Crystal record: Ca2MgGa3 (R-3m)

This crystal was derived from Ca2MgAl3 (R-3m) by replacing Al by Ga.

Method
r2SCAN: meta-GGA DFT, gave the structure
HSE06: hybrid DFT, relaxed for itself

Computing times, on virtual CPUs of a shared Intel Xeon server
Method | k-points | One run
r2SCAN | 8×8×8 | 74 s on 1 CPU
r2SCAN+D3(BJ)-ATM | 8×8×8 | 55 s on 1 CPU
HSE06 | 7×7×7 | 58 s on 6 CPUs
One run is the wall time to compute the 6-atom cell from scratch, at fixed geometry with those k-points, plus any analysis of its bands, orbitals and charges, which differs between methods.

The plasma energy is the unscreened one, from the bands' slopes on the Fermi surface, which was sampled on a fine grid of its own, and not on the k-mesh. It is not the plasmon's energy, which is shifted by transitions between bands. Among metals that have been measured, Drude fits to optical data mostly come within 10% of such values for simple and noble metals. They are up to about 40% lower for transition metals and their compounds, and lower still for strongly correlated ones. The mean over directions is a root mean square. The resistivity is only the part that phonons cause in a perfect, ordered crystal, by the Boltzmann equation with harmonic phonons and no thermal expansion. In tests, half of 74 compounds measured 1.1 to 2 times r2SCAN's value, or 1.2 to 2.1 times PBEsol's, in part from their defects. A quarter measured more, carbides often several times as much, and a few about a third less than was computed. The mean over directions is the inverse of the mean conductivity, and is near a polycrystal's value. HSE06 tends to make a metal's bands too wide and its moments too large, so a GGA is often nearer to measurement.

Structure
The crystal is trigonal, R-3m (No. 166, hexagonal axes), with a = 5.758 Å, c = 13.591 Å. Its sites are Mg 3a (0, 0, 0); Ga 9d (0, 1/2, 1/2); Ca 6c (0, 0, 0.3762).

Properties
Formation energy (eV/atom): r2SCAN gives −0.430, HSE06 gives −0.387
Volume per atom (Å³): r2SCAN gives 21.68, HSE06 gives 22.34
Resistivity from phonons at 300 K (mean over directions), in μΩ cm: r2SCAN gives 16.3
Drude plasma energy (mean over directions), in eV: r2SCAN gives 6.21

It has no band gap in r2SCAN. It has none in HSE06 either.

Stability
At 0 K, r2SCAN finds no imaginary vibration in a supercell of 48 atoms.